Relaxed structures: InBSb2

In InBSb2, a fraction x of the B atoms was replaced by Ga. Every composition used one cell of 16 atoms with 4 of these sites, and the atoms and the lattice relaxed.

InBSb2 (P3m1), relaxed in MS-B86bl (VASP):
{"group": "P3m1", "cell": {"a": 4.097, "c": 7.156}, "sites": [["B", "1b", "1/3", "2/3", 0.995], ["In", "1c", "2/3", "1/3", 0.4828], ["Sb", "1b", "1/3", "2/3", 0.6733], ["Sb", "1c", "2/3", "1/3", 0.0889]]}

InBSb2 (P3m1), relaxed in LDA (SIESTA):
{"group": "P3m1", "cell": {"a": 4.047, "c": 7.066}, "sites": [["B", "1b", "1/3", "2/3", 0.0048], ["In", "1c", "2/3", "1/3", 0.5179], ["Sb", "1b", "1/3", "2/3", 0.3265], ["Sb", "1c", "2/3", "1/3", 0.9108]]}

In4GaB3Sb8 (P3m1), relaxed in PBEsol (VASP):
{"group": "P3m1", "cell": {"a": 8.351, "c": 7.136}, "sites": [["B", "3d", 0.344, 0.172, 0.0008], ["Ga", "1b", "1/3", "2/3", 0.0113], ["In", "1a", 0, 0, 0.5124], ["In", "3d", 0.5092, 0.0184, 0.5145], ["Sb", "1a", 0, 0, 0.9093], ["Sb", "1b", "1/3", "2/3", 0.3808], ["Sb", "3d", 0.3297, 0.1649, 0.3208], ["Sb", "3d", 0.5144, 0.0289, 0.906]]}

In4GaB3Sb8 (P3m1), relaxed in r2SCAN-L (VASP):
{"group": "P3m1", "cell": {"a": 8.453, "c": 7.17}, "sites": [["B", "3d", 0.1733, 0.3466, 0.9968], ["Ga", "1c", "2/3", "1/3", 0.9899], ["In", "1a", 0, 0, 0.4905], ["In", "3d", 0.0165, 0.5083, 0.4874], ["Sb", "1a", 0, 0, 0.0927], ["Sb", "1c", "2/3", "1/3", 0.6203], ["Sb", "3d", 0.0282, 0.5141, 0.0945], ["Sb", "3d", 0.1653, 0.3306, 0.6768]]}

In4GaB3Sb8 (P3m1), relaxed in LDA (SIESTA):
{"group": "P3m1", "cell": {"a": 8.322, "c": 7.082}, "sites": [["B", "3d", 0.0104, 0.5052, 0.0019], ["Ga", "1a", 0, 0, 0.0099], ["In", "1c", "2/3", "1/3", 0.5101], ["In", "3d", 0.175, 0.35, 0.5139], ["Sb", "1a", 0, 0, 0.3801], ["Sb", "1c", "2/3", "1/3", 0.9072], ["Sb", "3d", 0.1807, 0.3614, 0.9055], ["Sb", "3d", 0.5014, 0.0028, 0.323]]}

In2GaBSb4 (Pm), relaxed in r2SCAN (VASP):
{"group": "Pm", "cell": {"a": 7.211, "b": 4.295, "c": 7.496, "beta": 90.03}, "sites": [["B", "1b", 0.0022, 0.5, 0.1708], ["Ga", "1a", 0.0059, 0, 0.664], ["In", "1a", 0.5078, 0, 0.0143], ["In", "1b", 0.5086, 0.5, 0.4867], ["Sb", "1a", 0.3725, 0, 0.6717], ["Sb", "1a", 0.9019, 0, 0.0259], ["Sb", "1b", 0.3228, 0.5, 0.1649], ["Sb", "1b", 0.8983, 0.5, 0.4685]]}

In2GaBSb4 (Pm), relaxed in PBEsol (VASP):
{"group": "Pm", "cell": {"a": 7.177, "b": 4.261, "c": 7.436, "beta": 90.09}, "sites": [["B", "1b", 0.0006, 0.5, 0.1694], ["Ga", "1a", 0.0046, 0, 0.665], ["In", "1a", 0.5103, 0, 0.016], ["In", "1b", 0.5095, 0.5, 0.4853], ["Sb", "1a", 0.3723, 0, 0.6725], ["Sb", "1a", 0.9036, 0, 0.028], ["Sb", "1b", 0.3203, 0.5, 0.1638], ["Sb", "1b", 0.8986, 0.5, 0.4666]]}

In2GaBSb4 (Pm), relaxed in LDA (SIESTA):
{"group": "Pm", "cell": {"a": 7.125, "b": 4.238, "c": 7.405, "beta": 90.07}, "sites": [["B", "1b", 0.0015, 0.5, 0.1695], ["Ga", "1a", 0.004, 0, 0.665], ["In", "1a", 0.5092, 0, 0.0147], ["In", "1b", 0.5094, 0.5, 0.4865], ["Sb", "1a", 0.3723, 0, 0.6721], ["Sb", "1a", 0.9027, 0, 0.027], ["Sb", "1b", 0.3224, 0.5, 0.1646], ["Sb", "1b", 0.8986, 0.5, 0.4672]]}

In4Ga3BSb8 (P3m1), relaxed in PBEsol (VASP):
{"group": "P3m1", "cell": {"a": 8.738, "c": 7.251}, "sites": [["B", "1b", "1/3", "2/3", 0.0008], ["Ga", "3d", 0.3335, 0.1668, 0.997], ["In", "1a", 0, 0, 0.4958], ["In", "3d", 0.0148, 0.5074, 0.492], ["Sb", "1a", 0, 0, 0.1097], ["Sb", "1b", "1/3", "2/3", 0.682], ["Sb", "3d", 0.0331, 0.5165, 0.1028], ["Sb", "3d", 0.3384, 0.1692, 0.632]]}

In4Ga3BSb8 (P3m1), relaxed in MS-B86bl (VASP):
{"group": "P3m1", "cell": {"a": 8.823, "c": 7.314}, "sites": [["B", "1b", "1/3", "2/3", 0.9979], ["Ga", "3d", 0.3329, 0.1664, 0.0053], ["In", "1a", 0, 0, 0.5038], ["In", "3d", 0.0146, 0.5073, 0.5061], ["Sb", "1a", 0, 0, 0.8902], ["Sb", "1b", "1/3", "2/3", 0.3175], ["Sb", "3d", 0.0324, 0.5162, 0.8962], ["Sb", "3d", 0.3379, 0.169, 0.3692]]}

In4Ga3BSb8 (P3m1), relaxed in LDA (SIESTA):
{"group": "P3m1", "cell": {"a": 8.685, "c": 7.199}, "sites": [["B", "1a", 0, 0, 0], ["Ga", "3d", 0.5004, 0.0008, 0.9976], ["In", "1b", "1/3", "2/3", 0.4949], ["In", "3d", 0.3196, 0.1598, 0.4923], ["Sb", "1a", 0, 0, 0.6803], ["Sb", "1b", "1/3", "2/3", 0.1092], ["Sb", "3d", 0.3008, 0.1504, 0.1033], ["Sb", "3d", 0.5022, 0.0045, 0.6321]]}

InGaSb2 (P3m1), relaxed in MS-B86bl (VASP):
{"group": "P3m1", "cell": {"a": 4.497, "c": 7.428}, "sites": [["Ga", "1b", "1/3", "2/3", 0.9977], ["In", "1c", "2/3", "1/3", 0.4953], ["Sb", "1b", "1/3", "2/3", 0.6361], ["Sb", "1c", "2/3", "1/3", 0.1108]]}
